Relaxed structures: ZnSnAsSb

Films of ZnSnAsSb with (11-20) faces were cut to different thicknesses. Each has the bulk's composition, and bare surfaces. Indices refer to the conventional cell of the ordered crystal (R3m). The in-plane lattice was held at the bulk's, and all atoms relaxed.

The (11-20) surface of ZnSnAsSb (R3m), 4.3 Å film, relaxed in PBEsol:
8
Lattice="7.4775 0 0 -2.4247 6.9652 0 0 0 15.129" pbc="T T F"
Sb -0.89 6.083 6.218
As 3.829 2.36 6.259
Sn 5.91 3.527 7.154
Zn 3.733 0.219 7.368
Zn 2.52 3.701 7.762
Sn 7.122 0.045 7.975
Sb 0.322 2.6 8.911
As 2.616 5.843 8.87

The (11-20) surface of ZnSnAsSb (R3m), 6.4 Å film, relaxed in PBEsol:
12
Lattice="7.4775 0 0 -2.4247 6.9652 0 0 0 17.2581" pbc="T T F"
Sb -1.132 6.259 6.162
As 3.657 2.53 6.351
Sn 5.936 3.571 6.824
Zn 3.67 0.195 7.072
Sb 0.43 2.57 8.629
Zn 3.13 3.354 8.629
As 2.508 5.809 8.629
Sn 4.989 6.687 8.629
Zn 3.67 0.195 10.186
Sn 5.936 3.571 10.434
As 3.657 2.53 10.907
Sb -1.132 6.259 11.096

The (11-20) surface of ZnSnAsSb (R3m), 8.5 Å film, relaxed in PBEsol:
16
Lattice="7.4775 0 0 -2.4247 6.9652 0 0 0 19.3871" pbc="T T F"
Sb -1.111 6.237 6.136
As 3.614 2.527 6.348
Sn 5.861 3.579 6.851
Zn 3.627 0.232 7.161
Sn 4.928 6.799 8.5
Sb 0.33 2.628 8.636
Zn 2.991 3.455 8.575
As 2.499 5.886 8.705
As 3.711 2.403 10.682
Sb -0.883 6.111 10.751
Zn 1.778 6.938 10.812
Sn 6.141 3.316 10.887
Zn 2.414 3.715 12.226
Sn 7.074 0.097 12.536
As 2.401 6.009 13.039
Sb 0.101 2.755 13.251

The (11-20) surface of ZnSnAsSb (R3m), 10.6 Å film, relaxed in PBEsol:
20
Lattice="7.4775 0 0 -2.4247 6.9652 0 0 0 21.5161" pbc="T T F"
Sb -1.168 6.267 6.117
As 3.567 2.557 6.4
Sn 5.833 3.603 6.812
Zn 3.57 0.235 7.141
Sb 0.344 2.616 8.542
Sn 4.895 6.785 8.514
Zn 2.992 3.487 8.642
As 2.451 5.902 8.68
Zn 4.144 0.007 10.758
As 3.721 2.461 10.758
Sn 6.168 3.35 10.758
Sb -0.943 6.153 10.758
As 2.451 5.902 12.836
Zn 2.992 3.487 12.874
Sb 0.344 2.616 12.974
Sn 4.895 6.785 13.002
Zn 3.57 0.235 14.375
Sn 5.833 3.603 14.704
As 3.567 2.557 15.116
Sb -1.168 6.267 15.399
